Relaxed structures: GaBi

Films of GaBi with (100) faces were cut to different thicknesses. Each has the bulk's composition, and bare surfaces. The in-plane lattice was held at the bulk's, and all atoms relaxed.

GaBi (P4/nmm), relaxed in PBE:
{"group": "P4/nmm", "origin": 2, "cell": {"a": 4.657, "c": 5.084}, "sites": [["Bi", "2c", 0.25, 0.25, 0.6329], ["Ga", "2a", 0.25, 0.75, 0]]}

The (100) surface of GaBi (P4/nmm), 4.7 Å film, relaxed in PBE:
4
Lattice="4.6573 0 0 0 5.0839 0 0 0 15.3354" pbc="T T F"
Bi 0 3.014 6.634
Ga 2.329 5.013 6.551
Bi 2.329 2.07 8.701
Ga 0 0.071 8.785

The (100) surface of GaBi (P4/nmm), 7.0 Å film, relaxed in PBE:
6
Lattice="4.6573 0 0 0 5.0839 0 0 0 17.6709" pbc="T T F"
Bi 0 3.329 6.451
Ga 2.329 4.967 6.695
Bi 2.329 1.926 8.835
Ga 0 4.977 8.835
Ga 2.329 4.967 10.976
Bi 0 3.329 11.22

The (100) surface of GaBi (P4/nmm), 9.3 Å film, relaxed in PBE:
8
Lattice="4.6573 0 0 0 5.0839 0 0 0 20.0063" pbc="T T F"
Bi 0 3.196 6.542
Ga 2.329 4.824 6.768
Bi 2.329 1.855 8.705
Ga 0 5.034 8.872
Ga 2.329 0.05 11.134
Bi 0 3.229 11.301
Ga 0 0.26 13.238
Bi 2.329 1.888 13.464

The (100) surface of GaBi (P4/nmm), 11.7 Å film, relaxed in PBE:
10
Lattice="4.6573 0 0 0 5.0839 0 0 0 22.3418" pbc="T T F"
Bi 0 3.322 6.459
Ga 2.329 4.921 6.724
Bi 2.329 1.899 8.747
Ga 0 5.05 8.85
Ga 2.329 0.041 11.171
Bi 0 3.238 11.171
Ga 0 5.05 13.492
Bi 2.329 1.899 13.595
Ga 2.329 4.921 15.618
Bi 0 3.322 15.883
